Relaxed structures: TaWMo2P4

In TaWMo2P4, every P atom was replaced by N or As. Each began in the structure of TaWMo2P4, and the atoms and the lattice relaxed within its symmetry.

TaWMo2P4 (Amm2), relaxed in r2SCAN (our DFT code):
{"group": "Amm2", "cell": {"a": 3.217, "b": 6.5, "c": 11.292}, "sites": [["Mo", "4d", 0, 0.2488, 0.7488], ["P", "2b", 0.5, 0, 0.1699], ["P", "2b", 0.5, 0, 0.6668], ["P", "4e", 0.5, 0.2454, 0.4149], ["Ta", "2a", 0, 0, 0.0009], ["W", "2a", 0, 0, 0.5016]]}

TaWMo2P4 (Amm2), relaxed in PBEsol (our DFT code):
{"group": "Amm2", "cell": {"a": 3.211, "b": 6.445, "c": 11.195}, "sites": [["Mo", "4d", 0, 0.249, 0.7489], ["P", "2b", 0.5, 0, 0.1699], ["P", "2b", 0.5, 0, 0.6671], ["P", "4e", 0.5, 0.2458, 0.4148], ["Ta", "2a", 0, 0, 0.0008], ["W", "2a", 0, 0, 0.5015]]}

TaWMo2P4 (Amm2), relaxed in LDA (VASP):
{"group": "Amm2", "cell": {"a": 3.201, "b": 6.425, "c": 11.159}, "sites": [["Mo", "4d", 0, 0.249, 0.7489], ["P", "2b", 0.5, 0, 0.1699], ["P", "2b", 0.5, 0, 0.6671], ["P", "4e", 0.5, 0.2459, 0.4148], ["Ta", "2a", 0, 0, 0.0008], ["W", "2a", 0, 0, 0.5014]]}

TaWMo2N4 (Amm2), relaxed in PBEsol (our DFT code):
{"group": "Amm2", "cell": {"a": 2.849, "b": 5.729, "c": 9.929}, "sites": [["Mo", "4d", 0, 0.2462, 0.7471], ["N", "2b", 0.5, 0, 0.1668], ["N", "2b", 0.5, 0, 0.6645], ["N", "4e", 0.5, 0.2471, 0.4187], ["Ta", "2a", 0, 0, 0.0008], ["W", "2a", 0, 0, 0.5029]]}

TaWMo2As4 (Amm2), relaxed in PBEsol (our DFT code):
{"group": "Amm2", "cell": {"a": 3.36, "b": 6.647, "c": 11.552}, "sites": [["As", "2b", 0.5, 0, 0.1693], ["As", "2b", 0.5, 0, 0.6671], ["As", "4e", 0.5, 0.2468, 0.4151], ["Mo", "4d", 0, 0.2492, 0.7488], ["Ta", "2a", 0, 0, 0.0011], ["W", "2a", 0, 0, 0.5015]]}

TaWMo2As4 (Amm2), relaxed in LDA (VASP):
{"group": "Amm2", "cell": {"a": 3.346, "b": 6.625, "c": 11.513}, "sites": [["As", "2b", 0.5, 0, 0.1692], ["As", "2b", 0.5, 0, 0.6671], ["As", "4e", 0.5, 0.2469, 0.4151], ["Mo", "4d", 0, 0.2491, 0.7489], ["Ta", "2a", 0, 0, 0.001], ["W", "2a", 0, 0, 0.5015]]}

TaWMo2As4 (Amm2), held on the lattice of TaWMo2P4, relaxed in r2SCAN (our DFT code):
{"group": "Amm2", "cell": {"a": 3.217, "b": 6.5, "c": 11.292}, "sites": [["As", "2b", 0.5, 0, 0.1695], ["As", "2b", 0.5, 0, 0.6673], ["As", "4e", 0.5, 0.2467, 0.4148], ["Mo", "4d", 0, 0.2491, 0.749], ["Ta", "2a", 0, 0, 0.0009], ["W", "2a", 0, 0, 0.5013]]}

TaWMo2As4 (Amm2), held on the lattice of TaWMo2P4, relaxed in PBEsol (our DFT code):
{"group": "Amm2", "cell": {"a": 3.211, "b": 6.445, "c": 11.195}, "sites": [["As", "2b", 0.5, 0, 0.1695], ["As", "2b", 0.5, 0, 0.6675], ["As", "4e", 0.5, 0.2472, 0.4147], ["Mo", "4d", 0, 0.2492, 0.749], ["Ta", "2a", 0, 0, 0.0009], ["W", "2a", 0, 0, 0.5012]]}
